PdCo2VGe2 (Amm2)

This crystal was built from PdCo2NiGe2 (P-6m2; itself made from Co2Ge by substitution) by replacing Ni by Pt, then replacing Pt by V.

The DFT code relaxed the cell in PBEsol, with the DFT code's soft PAW datasets, plane waves to 420 eV, Gaussian smearing of 0.1 eV. That geometry also served for the hybrid HSE06. A copy was also relaxed with the machine-learned potential MACE-MPA-0.

Computing times, on virtual CPUs of a shared Intel Xeon server
Method | k-points | One run
PBEsol | 7×6×5 | 3.8 min on 4 CPUs
r2SCAN | 7×6×5 | 2.6 min on 4 CPUs
HSE06 | 7×6×5 | 7.1 min on 16 CPUs
MACE-MPA-0 | n/a | under 1 s on 1 CPU
PBEsol+DMFT (w2dynamics) | 10×10×8 | not given
One run is the wall time to compute the 12-atom cell from scratch, at fixed geometry with those k-points, plus any analysis of its bands, orbitals and charges, which differs between methods. DMFT's k-points and times are for primitive cells, which can have fewer atoms, and one run covers its bands and all the iterations of its loop.

A machine-learned potential finds that this structure, once disturbed, distorts and gains at least 131 meV per atom. HSE06 tends to make a metal's bands too wide and its moments too large, so a GGA is often nearer to measurement. The density of states is a broadened average over interpolated bands, and can be 20% or more from the value at the Fermi level itself. Bulk PdCo2VGe2 was computed with one antiparallel order, which can lower its symmetry. At its relaxed geometry under PBEsol, the parallel order ends within 15 meV per magnetic atom, so the true order is left open.

The crystal is orthorhombic (Amm2). Its 12-atom cell in extended XYZ format, in Å:
12
Lattice="-4.4609 0 0 0 0 -5.0706 0 -6.8819 0" pbc="T T T"
Co 0 -0.045 -3.862
Co 0 -0.045 -1.208
Co -2.23 -3.486 -3.862
Co -2.23 -3.486 -1.209
V -2.23 -5.798 0
V 0 -2.357 0
Ge 0 -4.771 0
Ge -2.23 -5.526 -2.535
Ge -2.23 -1.33 0
Ge 0 -2.085 -2.535
Pd 0 -4.461 -2.535
Pd -2.23 -1.019 -2.535

Property | PBEsol | HSE06 | MACE-MPA-0
Formation energy (eV/atom) | −0.078 | n/a | −0.076
Spin moment per atom (μB) | 0.00 | 0.33 | n/a
Volume per atom (Å³) | 12.97 | n/a | 13.28
Density of states within 0.4 eV of E_F (states/eV per atom) | 1.11 | 0.26 | n/a

It has no band gap in PBEsol, and the states at the Fermi level are mainly Co d and V d. It has none in HSE06 either. Dynamical mean-field theory (PBEsol+DMFT in w2dynamics; U = 7.3 eV and J = 0.88 eV on Co d; U = 5.1 eV and J = 0.7 eV on Pd d; U = 4.9 eV and J = 0.64 eV on V d) describes the paramagnet at 600 K. Such results depend on U and J. The paramagnet is a Fermi liquid. It has a mass enhancement of 2.1 and no large unscreened d moment.

At 0 K, MACE-MPA-0 finds it unstable, with imaginary vibration at the zone centre (down to 125i cm⁻¹).